Computed properties of TiNbPt2Si2 (P21/c)

This crystal was built from TiPtSi (Pnma) by making a 2 + 2 superlattice of Ti and Nb (010) planes.

Method
r2SCAN: meta-GGA DFT (VASP), gave the structure
PET-OMat-S: machine-learned potential, relaxed for itself

Computing times, on virtual CPUs of a shared Intel Xeon server
Method | k-points | One run
r2SCAN (VASP) | 5×5×4 | not given
PET-OMat-S | n/a | under 1 s on 1 CPU
PBEsol+DMFT (w2dynamics) | 6×6×4 | 21 min on 16 CPUs
One run is the wall time to compute the 24-atom cell from scratch, at fixed geometry with those k-points, plus any analysis of its bands, orbitals and charges, which differs between methods. DMFT's k-points and times are for primitive cells, which can have fewer atoms, and one run covers its bands and all the iterations of its loop.

The density of states is a broadened average over interpolated bands, and can be 20% or more from the value at the Fermi level itself. A review of the runs doubts the density of states, as the average over energy may be far from the value at the Fermi level itself, and can even change the other way.

Structure
data_TiNbPt2Si2
_symmetry_space_group_name_H-M 'P21/c'
_symmetry_Int_Tables_number 14
_cell_length_a 7.64
_cell_length_b 7.358
_cell_length_c 6.395
_cell_angle_alpha 90
_cell_angle_beta 90.19
_cell_angle_gamma 90
loop_
_atom_site_label
_atom_site_fract_x
_atom_site_fract_y
_atom_site_fract_z
Si1 0.6243 0.3771 0.2379
Si2 0.1254 0.3727 0.2382
Nb1 0.3737 0.1705 0.0281
Ti1 0.8752 0.1705 0.0272
Pt1 0.6291 0.0674 0.3525
Pt2 0.1213 0.0613 0.3494

Stability
At 0 K, PET-OMat-S finds no imaginary vibration in a supercell of 48 atoms.

Properties
Formation energy (eV/atom): r2SCAN gives −0.972, PET-OMat-S gives −0.915
Volume per atom (Å³): r2SCAN gives 14.98, PET-OMat-S gives 15.17
Bulk modulus (GPa): PET-OMat-S gives 202
Density of states within 0.4 eV of E_F (states/eV per atom): r2SCAN gives 0.51

It has no band gap in r2SCAN, and the states at the Fermi level are mainly Ti d, Nb d and Pt d. Dynamical mean-field theory (PBEsol+DMFT in w2dynamics; U = 3 eV and J = 0.48 eV on Nb d; U = 3.7 eV and J = 0.57 eV on Ti d) describes the paramagnet at 600 K. Such results depend on U and J. The paramagnet is a Fermi liquid. It has a mass enhancement of 1.2 and no large unscreened d moment.